Relaxed structures: Ba2AuSbS4

Hydrostatic pressure was applied to Ba2AuSbS4. The atoms and the lattice relaxed at each pressure.

Ba2AuSbS4 (Pmmm), unstable to distortion according to a learned potential, relaxed in r2SCAN+D3(BJ) (VASP):
{"group": "Pmmm", "cell": {"a": 4.175, "b": 5.429, "c": 9.968}, "sites": [["Au", "1h", 0.5, 0.5, 0.5], ["Ba", "2q", 0, 0, 0.2707], ["S", "1b", 0.5, 0, 0], ["S", "1d", 0.5, 0, 0.5], ["S", "2r", 0, 0.5, 0.1712], ["Sb", "1f", 0.5, 0.5, 0]]}

Ba2AuSbS4 (Pmmm), unstable to distortion according to a learned potential, relaxed in PBE (SIESTA) (doubtful: it relaxed to a cell whose proportions differ from the given one's by over 8%):
{"group": "Pmmm", "cell": {"a": 4.296, "b": 5.769, "c": 9.271}, "sites": [["Au", "1h", 0.5, 0.5, 0.5], ["Ba", "2q", 0, 0, 0.2603], ["S", "1b", 0.5, 0, 0], ["S", "1d", 0.5, 0, 0.5], ["S", "2r", 0, 0.5, 0.196], ["Sb", "1f", 0.5, 0.5, 0]]}

Ba2AuSbS4 (Pmmm), at 0.5 GPa, relaxed in PBEsol (VASP):
{"group": "Pmmm", "cell": {"a": 4.154, "b": 5.403, "c": 9.742}, "sites": [["Au", "1h", 0.5, 0.5, 0.5], ["Ba", "2q", 0, 0, 0.2704], ["S", "1b", 0.5, 0, 0], ["S", "1d", 0.5, 0, 0.5], ["S", "2r", 0, 0.5, 0.1742], ["Sb", "1f", 0.5, 0.5, 0]]}

Ba2AuSbS4 (Pmmm), at 0.5 GPa, relaxed in r2SCAN+D3(BJ) (VASP):
{"group": "Pmmm", "cell": {"a": 4.155, "b": 5.439, "c": 9.877}, "sites": [["Au", "1h", 0.5, 0.5, 0.5], ["Ba", "2q", 0, 0, 0.2698], ["S", "1b", 0.5, 0, 0], ["S", "1d", 0.5, 0, 0.5], ["S", "2r", 0, 0.5, 0.1732], ["Sb", "1f", 0.5, 0.5, 0]]}

Ba2AuSbS4 (Pmmm), at 0.5 GPa, relaxed in PBE (SIESTA) (doubtful: it relaxed to a cell whose proportions differ from the given one's by over 8%):
{"group": "Pmmm", "cell": {"a": 4.276, "b": 5.764, "c": 9.21}, "sites": [["Au", "1h", 0.5, 0.5, 0.5], ["Ba", "2q", 0, 0, 0.2603], ["S", "1b", 0.5, 0, 0], ["S", "1d", 0.5, 0, 0.5], ["S", "2r", 0, 0.5, 0.1979], ["Sb", "1f", 0.5, 0.5, 0]]}

Ba2AuSbS4 (Pmmm), at 1 GPa, relaxed in PBEsol (VASP):
{"group": "Pmmm", "cell": {"a": 4.141, "b": 5.436, "c": 9.584}, "sites": [["Au", "1h", 0.5, 0.5, 0.5], ["Ba", "2q", 0, 0, 0.2685], ["S", "1b", 0.5, 0, 0], ["S", "1d", 0.5, 0, 0.5], ["S", "2r", 0, 0.5, 0.1779], ["Sb", "1f", 0.5, 0.5, 0]]}

Ba2AuSbS4 (Pmmm), at 1 GPa, relaxed in r2SCAN+D3(BJ) (VASP):
{"group": "Pmmm", "cell": {"a": 4.138, "b": 5.453, "c": 9.778}, "sites": [["Au", "1h", 0.5, 0.5, 0.5], ["Ba", "2q", 0, 0, 0.2688], ["S", "1b", 0.5, 0, 0], ["S", "1d", 0.5, 0, 0.5], ["S", "2r", 0, 0.5, 0.1755], ["Sb", "1f", 0.5, 0.5, 0]]}

Ba2AuSbS4 (Pmmm), at 1 GPa, relaxed in PBE (SIESTA) (doubtful: it relaxed to a cell whose proportions differ from the given one's by over 8%):
{"group": "Pmmm", "cell": {"a": 4.258, "b": 5.758, "c": 9.157}, "sites": [["Au", "1h", 0.5, 0.5, 0.5], ["Ba", "2q", 0, 0, 0.2603], ["S", "1b", 0.5, 0, 0], ["S", "1d", 0.5, 0, 0.5], ["S", "2r", 0, 0.5, 0.1997], ["Sb", "1f", 0.5, 0.5, 0]]}

Ba2AuSbS4 (Pmmm), at 1.5 GPa, relaxed in PBEsol (VASP) (doubtful):
{"group": "Pmmm", "cell": {"a": 4.135, "b": 5.475, "c": 9.403}, "sites": [["Au", "1h", 0.5, 0.5, 0.5], ["Ba", "2q", 0, 0, 0.2664], ["S", "1b", 0.5, 0, 0], ["S", "1d", 0.5, 0, 0.5], ["S", "2r", 0, 0.5, 0.1825], ["Sb", "1f", 0.5, 0.5, 0]]}

Ba2AuSbS4 (Pmmm), at 1.5 GPa, relaxed in r2SCAN+D3(BJ) (VASP):
{"group": "Pmmm", "cell": {"a": 4.122, "b": 5.466, "c": 9.683}, "sites": [["Au", "1h", 0.5, 0.5, 0.5], ["Ba", "2q", 0, 0, 0.2678], ["S", "1b", 0.5, 0, 0], ["S", "1d", 0.5, 0, 0.5], ["S", "2r", 0, 0.5, 0.1778], ["Sb", "1f", 0.5, 0.5, 0]]}

Ba2AuSbS4 (Pmmm), at 1.5 GPa, relaxed in PBE (SIESTA) (doubtful: it relaxed to a cell whose proportions differ from the given one's by over 8%):
{"group": "Pmmm", "cell": {"a": 4.242, "b": 5.752, "c": 9.107}, "sites": [["Au", "1h", 0.5, 0.5, 0.5], ["Ba", "2q", 0, 0, 0.2604], ["S", "1b", 0.5, 0, 0], ["S", "1d", 0.5, 0, 0.5], ["S", "2r", 0, 0.5, 0.2013], ["Sb", "1f", 0.5, 0.5, 0]]}
